SnPTe3 (C2/m)

This crystal was built from SnPS3 (C2/m) by replacing S by Te.

We optimised the atoms and lattice with plane-wave rev-vdW-DF2 in VASP, keeping the symmetry.

Computing times, on virtual CPUs of a shared server
Method | k-points | One run
rev-vdW-DF2 (VASP) | 6×6×5 | 3 min on 8 CPUs
r2SCAN+rVV10 (VASP) | 6×6×5 | 6.9 min on 6 CPUs
One run is the wall time to compute the 10-atom cell from scratch, at fixed geometry with those k-points, plus any analysis of its bands, orbitals and charges, which differs between methods.

A machine-learned potential finds that this structure, once disturbed, distorts and gains at least 33 meV per atom. The density of states is a broadened average over interpolated bands, and can be 20% or more from the value at the Fermi level itself. The orbitals' densities at the program's own Fermi level add up to more than the rev-vdW-DF2 density of states. Two such values in three are over 10% too low, and some by half. The formation energy's elemental references include orthorhombic P.

data_SnPTe3
_symmetry_space_group_name_H-M 'C2/m'
_symmetry_Int_Tables_number 12
_cell_length_a 7.382
_cell_length_b 12.673
_cell_length_c 7.455
_cell_angle_alpha 90
_cell_angle_beta 107.97
_cell_angle_gamma 90
loop_
_atom_site_label
_atom_site_fract_x
_atom_site_fract_y
_atom_site_fract_z
P1 0.0512 0 0.1609
Te1 0.231 0 0.7251
Te2 0.2486 0.1604 0.281
Sn1 0 0.3324 0

Formation energy (eV/atom): rev-vdW-DF2 gives 0.014
Volume per atom (Å³): rev-vdW-DF2 gives 33.17
Density of states at E_F (states/eV per atom): rev-vdW-DF2 gives 0.17

It has no band gap in rev-vdW-DF2, and the states at the Fermi level are mainly Te p.